Relaxed structures: InAlPSb

Shear strain was applied to InAlPSb between [010] and [100]. The strain is the decrease of the right angle between them, in hundredths of a radian. Indices refer to the conventional cell of the ordered crystal (Pmm2). Only the atoms relaxed in the strained cells.

InAlPSb (Pmm2), +1.5% shear strain between [010] and [100], relaxed in PBE (GPAW):
{"group": "P2", "cell": {"a": 4.243, "b": 6.079, "c": 4.313, "beta": 90.86}, "sites": [["Al", "1d", 0.5, 0.4745, 0.5], ["In", "1a", 0, 0.0271, 0], ["P", "1b", 0, 0.2692, 0.5], ["Sb", "1c", 0.5, 0.7293, 0]]}

InAlPSb (Pmm2), +3% shear strain between [010] and [100], relaxed in PBE (GPAW):
{"group": "P2", "cell": {"a": 4.243, "b": 6.079, "c": 4.313, "beta": 91.72}, "sites": [["Al", "1d", 0.5, 0.4745, 0.5], ["In", "1a", 0, 0.0271, 0], ["P", "1b", 0, 0.2692, 0.5], ["Sb", "1c", 0.5, 0.7293, 0]]}

InAlPSb (Pmm2), +4.5% shear strain between [010] and [100], relaxed in PBE (GPAW):
{"group": "P2", "cell": {"a": 4.244, "b": 6.079, "c": 4.314, "beta": 92.58}, "sites": [["Al", "1d", 0.5, 0.4745, 0.5], ["In", "1a", 0, 0.0271, 0], ["P", "1b", 0, 0.2692, 0.5], ["Sb", "1c", 0.5, 0.7292, 0]]}
